Relaxed structures: Ti2ZrSe2Te4

Biaxial strain was applied to Ti2ZrSe2Te4 in the (0001) plane. Positive strain is tensile. Indices refer to the conventional cell of the ordered crystal (P3m1). The atoms and the rest of the lattice relaxed, so that the only stress is the imposed one.

Ti2ZrSe2Te4 (P3m1), -1.6% biaxial strain in the (0001) plane, relaxed in r2SCAN+rVV10:
{"group": "P3m1", "cell": {"a": 3.664, "c": 21.055}, "sites": [["Se", "1b", "1/3", "2/3", 0.2718], ["Se", "1b", "1/3", "2/3", 0.4197], ["Te", "1a", 0, 0, 0.5739], ["Te", "1a", 0, 0, 0.7578], ["Te", "1b", "1/3", "2/3", 0.0911], ["Te", "1b", "1/3", "2/3", 0.9216], ["Ti", "1a", 0, 0, 0.0066], ["Ti", "1a", 0, 0, 0.3453], ["Zr", "1b", "1/3", "2/3", 0.6657]]}

Ti2ZrSe2Te4 (P3m1), -1.6% biaxial strain in the (0001) plane, relaxed in rVV10:
{"group": "P3m1", "cell": {"a": 3.706, "c": 20.855}, "sites": [["Se", "1b", "1/3", "2/3", 0.2678], ["Se", "1b", "1/3", "2/3", 0.4189], ["Te", "1a", 0, 0, 0.571], ["Te", "1a", 0, 0, 0.7602], ["Te", "1b", "1/3", "2/3", 0.0956], ["Te", "1b", "1/3", "2/3", 0.9223], ["Ti", "1a", 0, 0, 0.0095], ["Ti", "1a", 0, 0, 0.3428], ["Zr", "1b", "1/3", "2/3", 0.6655]]}

Ti2ZrSe2Te4 (P3m1), -0.8% biaxial strain in the (0001) plane, relaxed in r2SCAN+rVV10:
{"group": "P3m1", "cell": {"a": 3.694, "c": 20.921}, "sites": [["Se", "1b", "1/3", "2/3", 0.2716], ["Se", "1b", "1/3", "2/3", 0.4197], ["Te", "1a", 0, 0, 0.5739], ["Te", "1a", 0, 0, 0.7577], ["Te", "1b", "1/3", "2/3", 0.0912], ["Te", "1b", "1/3", "2/3", 0.9216], ["Ti", "1a", 0, 0, 0.0067], ["Ti", "1a", 0, 0, 0.3452], ["Zr", "1b", "1/3", "2/3", 0.6657]]}

Ti2ZrSe2Te4 (P3m1), -0.8% biaxial strain in the (0001) plane, relaxed in rVV10:
{"group": "P3m1", "cell": {"a": 3.736, "c": 20.724}, "sites": [["Se", "1b", "1/3", "2/3", 0.2677], ["Se", "1b", "1/3", "2/3", 0.419], ["Te", "1a", 0, 0, 0.5712], ["Te", "1a", 0, 0, 0.7598], ["Te", "1b", "1/3", "2/3", 0.0957], ["Te", "1b", "1/3", "2/3", 0.9223], ["Ti", "1a", 0, 0, 0.0096], ["Ti", "1a", 0, 0, 0.3427], ["Zr", "1b", "1/3", "2/3", 0.6654]]}

Ti2ZrSe2Te4 (P3m1), +0.8% biaxial strain in the (0001) plane, relaxed in r2SCAN+rVV10:
{"group": "P3m1", "cell": {"a": 3.753, "c": 20.699}, "sites": [["Se", "1b", "1/3", "2/3", 0.2715], ["Se", "1b", "1/3", "2/3", 0.4198], ["Te", "1a", 0, 0, 0.5741], ["Te", "1a", 0, 0, 0.7574], ["Te", "1b", "1/3", "2/3", 0.0914], ["Te", "1b", "1/3", "2/3", 0.9217], ["Ti", "1a", 0, 0, 0.0069], ["Ti", "1a", 0, 0, 0.3451], ["Zr", "1b", "1/3", "2/3", 0.6656]]}

Ti2ZrSe2Te4 (P3m1), +0.8% biaxial strain in the (0001) plane, relaxed in rVV10:
{"group": "P3m1", "cell": {"a": 3.796, "c": 20.462}, "sites": [["Se", "1b", "1/3", "2/3", 0.2672], ["Se", "1b", "1/3", "2/3", 0.4187], ["Te", "1a", 0, 0, 0.5714], ["Te", "1a", 0, 0, 0.7597], ["Te", "1b", "1/3", "2/3", 0.0962], ["Te", "1b", "1/3", "2/3", 0.9226], ["Ti", "1a", 0, 0, 0.0101], ["Ti", "1a", 0, 0, 0.3422], ["Zr", "1b", "1/3", "2/3", 0.6654]]}

Ti2ZrSe2Te4 (P3m1), +1.6% biaxial strain in the (0001) plane, relaxed in r2SCAN+rVV10:
{"group": "P3m1", "cell": {"a": 3.783, "c": 20.596}, "sites": [["Se", "1b", "1/3", "2/3", 0.2714], ["Se", "1b", "1/3", "2/3", 0.4197], ["Te", "1a", 0, 0, 0.574], ["Te", "1a", 0, 0, 0.7573], ["Te", "1b", "1/3", "2/3", 0.0915], ["Te", "1b", "1/3", "2/3", 0.9219], ["Ti", "1a", 0, 0, 0.0071], ["Ti", "1a", 0, 0, 0.345], ["Zr", "1b", "1/3", "2/3", 0.6655]]}

Ti2ZrSe2Te4 (P3m1), +1.6% biaxial strain in the (0001) plane, relaxed in rVV10:
{"group": "P3m1", "cell": {"a": 3.826, "c": 20.318}, "sites": [["Se", "1b", "1/3", "2/3", 0.2667], ["Se", "1b", "1/3", "2/3", 0.4184], ["Te", "1a", 0, 0, 0.5712], ["Te", "1a", 0, 0, 0.7596], ["Te", "1b", "1/3", "2/3", 0.0967], ["Te", "1b", "1/3", "2/3", 0.9231], ["Ti", "1a", 0, 0, 0.0107], ["Ti", "1a", 0, 0, 0.3419], ["Zr", "1b", "1/3", "2/3", 0.6652]]}

Ti2ZrSe2Te4 (P3m1), +1.6% biaxial strain in the (0001) plane, other dimensions held, relaxed in r2SCAN+rVV10:
{"group": "P3m1", "cell": {"a": 3.783, "c": 20.835}, "sites": [["Se", "1b", "1/3", "2/3", 0.2726], ["Se", "1b", "1/3", "2/3", 0.4196], ["Te", "1a", 0, 0, 0.575], ["Te", "1a", 0, 0, 0.7563], ["Te", "1b", "1/3", "2/3", 0.0902], ["Te", "1b", "1/3", "2/3", 0.9221], ["Ti", "1a", 0, 0, 0.0065], ["Ti", "1a", 0, 0, 0.3456], ["Zr", "1b", "1/3", "2/3", 0.6656]]}

Ti2ZrSe2Te4 (P3m1), +1.6% biaxial strain in the (0001) plane, other dimensions held, relaxed in rVV10:
{"group": "P3m1", "cell": {"a": 3.826, "c": 20.6}, "sites": [["Se", "1b", "1/3", "2/3", 0.268], ["Se", "1b", "1/3", "2/3", 0.4182], ["Te", "1a", 0, 0, 0.5724], ["Te", "1a", 0, 0, 0.7585], ["Te", "1b", "1/3", "2/3", 0.0953], ["Te", "1b", "1/3", "2/3", 0.9234], ["Ti", "1a", 0, 0, 0.01], ["Ti", "1a", 0, 0, 0.3424], ["Zr", "1b", "1/3", "2/3", 0.6653]]}
